Relaxed structures: HfZrTi2Se8

In HfZrTi2Se8, one Ti atom in 4 (site 1 of 2) was replaced by Al, Nb or In. All runs used one cell of 24 atoms, in which the atoms and the lattice relaxed.

Al substituting for Ti (site 1 of 2) in HfZrTi2Se8 (Pmm2), 1 in 4, relaxed in PBEsol:
24
Lattice="-3.605 5.1899 0 -3.605 -5.1899 0 3.605 0 15.7726" pbc="T T T"
Se -5.401 0 0.94
Se -1.809 0 0.94
Se -3.605 -2.448 3.021
Se -3.605 2.448 3.021
Hf -1.802 -2.595 4.795
Hf -1.802 2.595 4.795
Se -5.47 0 5.338
Se -1.74 0 5.338
Se -3.605 -2.571 6.855
Se -3.605 2.571 6.855
Al 0 0 7.246
Ti -3.605 0 7.357
Se -1.808 0 8.904
Se 1.808 0 8.904
Se 0 -2.571 10.817
Se 0 2.571 10.817
Ti -1.802 -2.595 12.427
Ti -1.802 2.595 12.427
Se -1.81 0 12.807
Se 1.81 0 12.807
Se 0 -2.596 14.381
Se 0 2.596 14.381
Zr -3.605 0 14.943
Zr 0 0 14.926

Nb substituting for Ti (site 1 of 2) in HfZrTi2Se8 (Pmm2), 1 in 4, spin-polarized, relaxed in PBEsol:
24
Lattice="-3.6112 5.2455 0 -3.6112 -5.2455 0 3.6112 0 15.4417" pbc="T T T"
Se -5.419 0 0.959
Se -1.803 0 0.959
Se -3.611 -2.651 3.062
Se -3.611 2.651 3.062
Hf -1.806 -2.623 4.83
Hf -1.806 2.623 4.83
Se -5.406 0 4.956
Se -1.816 0 4.956
Se -3.611 -2.605 6.906
Ti -3.611 0 6.877
Se -3.611 2.605 6.906
Nb 0 0 7.008
Se -1.844 0 8.592
Se 1.844 0 8.592
Se 0 -2.638 10.607
Se 0 2.638 10.607
Ti -1.806 -2.623 12.22
Ti -1.806 2.623 12.22
Se -1.801 0 12.512
Se 1.801 0 12.512
Se 0 -2.622 14.164
Se 0 2.622 14.164
Zr -3.611 0 14.616
Zr 0 0 14.624

In substituting for Ti (site 1 of 2) in HfZrTi2Se8 (Pmm2), 1 in 4, spin-polarized, relaxed in PBEsol:
24
Lattice="-3.6055 5.2209 0 -3.6055 -5.2209 0 3.6055 0 16.1757" pbc="T T T"
Se -5.404 0 0.906
Se -1.807 0 0.906
Se -3.605 -2.543 3.04
Se -3.605 2.543 3.04
Hf -1.803 -2.61 4.819
Hf -1.803 2.61 4.819
Se -5.413 0 5.404
Se -1.798 0 5.404
Se -3.605 -2.516 6.889
Se -3.605 2.516 6.889
Ti -3.605 0 7.505
In 0 0 7.574
Se -1.995 0 9.245
Se 1.995 0 9.245
Se 0 -2.584 11.216
Se 0 2.584 11.216
Ti -1.803 -2.61 12.823
Ti -1.803 2.61 12.823
Se -1.809 0 13.18
Se 1.809 0 13.18
Se 0 -2.612 14.778
Se 0 2.612 14.778
Zr -3.605 0 15.31
Zr 0 0 15.297
